Relaxed structures: SiC

Shear strain was applied to SiC between [1-100] and [11-20]. The strain is the decrease of the right angle between them, in hundredths of a radian. Only the atoms relaxed in the strained cells.

SiC (P63mc), +1.5% shear strain between [1-100] and [11-20], relaxed in r2SCAN (our DFT code):
{"group": "P2_1", "cell": {"a": 3.055, "b": 5.048, "c": 3.075, "beta": 119.35}, "sites": [["C", "2a", 0.3333, 0.6196, 0.6687], ["Si", "2a", 0.3333, 0.9954, 0.6669]]}

SiC (P63mc), +1.5% shear strain between [1-100] and [11-20], relaxed in rev-vdW-DF2 (VASP):
{"group": "P2_1", "cell": {"a": 3.066, "b": 5.069, "c": 3.086, "beta": 119.35}, "sites": [["C", "2a", 0.3333, 0.6197, 0.6688], ["Si", "2a", 0.3333, 0.9953, 0.6669]]}

SiC (P63mc), +3% shear strain between [1-100] and [11-20], relaxed in r2SCAN (our DFT code):
{"group": "P2_1", "cell": {"a": 3.035, "b": 5.048, "c": 3.076, "beta": 118.71}, "sites": [["C", "2a", 0.3331, 0.6196, 0.6708], ["Si", "2a", 0.3333, 0.9954, 0.667]]}

SiC (P63mc), +3% shear strain between [1-100] and [11-20], relaxed in rev-vdW-DF2 (VASP):
{"group": "P2_1", "cell": {"a": 3.046, "b": 5.069, "c": 3.086, "beta": 118.71}, "sites": [["C", "2a", 0.3331, 0.6197, 0.6708], ["Si", "2a", "1/3", 0.9953, 0.6671]]}

SiC (P63mc), +3% shear strain between [1-100] and [11-20], relaxed in TM (VASP):
{"group": "P2_1", "cell": {"a": 3.027, "b": 5.036, "c": 3.067, "beta": 118.71}, "sites": [["C", "2a", 0.3331, 0.6197, 0.6713], ["Si", "2a", 0.3333, 0.9953, 0.667]]}

SiC (P63mc), +3% shear strain between [1-100] and [11-20], relaxed in r2SCAN+D4 (our DFT code):
{"group": "P2_1", "cell": {"a": 3.029, "b": 5.037, "c": 3.069, "beta": 118.71}, "sites": [["C", "2a", 0.3331, 0.6196, 0.6708], ["Si", "2a", 0.3333, 0.9954, 0.667]]}

SiC (P63mc), +4.5% shear strain between [1-100] and [11-20], relaxed in r2SCAN (our DFT code):
{"group": "P2_1", "cell": {"a": 3.016, "b": 5.048, "c": 3.076, "beta": 118.05}, "sites": [["C", "2a", 0.3328, 0.6196, 0.6727], ["Si", "2a", 0.3333, 0.9954, 0.6672]]}

SiC (P63mc), +4.5% shear strain between [1-100] and [11-20], relaxed in rev-vdW-DF2 (VASP):
{"group": "P2_1", "cell": {"a": 3.026, "b": 5.069, "c": 3.087, "beta": 118.05}, "sites": [["C", "2a", 0.3328, 0.6197, 0.6729], ["Si", "2a", 0.3333, 0.9953, 0.6673]]}

SiC (P63mc), +4.5% shear strain between [1-100] and [11-20], relaxed in TM (VASP):
{"group": "P2_1", "cell": {"a": 3.007, "b": 5.036, "c": 3.068, "beta": 118.05}, "sites": [["C", "2a", 0.3328, 0.6197, 0.6736], ["Si", "2a", 0.3334, 0.9953, 0.6672]]}

SiC (P63mc), +4.5% shear strain between [1-100] and [11-20], relaxed in r2SCAN+D4 (our DFT code):
{"group": "P2_1", "cell": {"a": 3.009, "b": 5.037, "c": 3.069, "beta": 118.05}, "sites": [["C", "2a", 0.3328, 0.6196, 0.6728], ["Si", "2a", 0.3333, 0.9954, 0.6672]]}
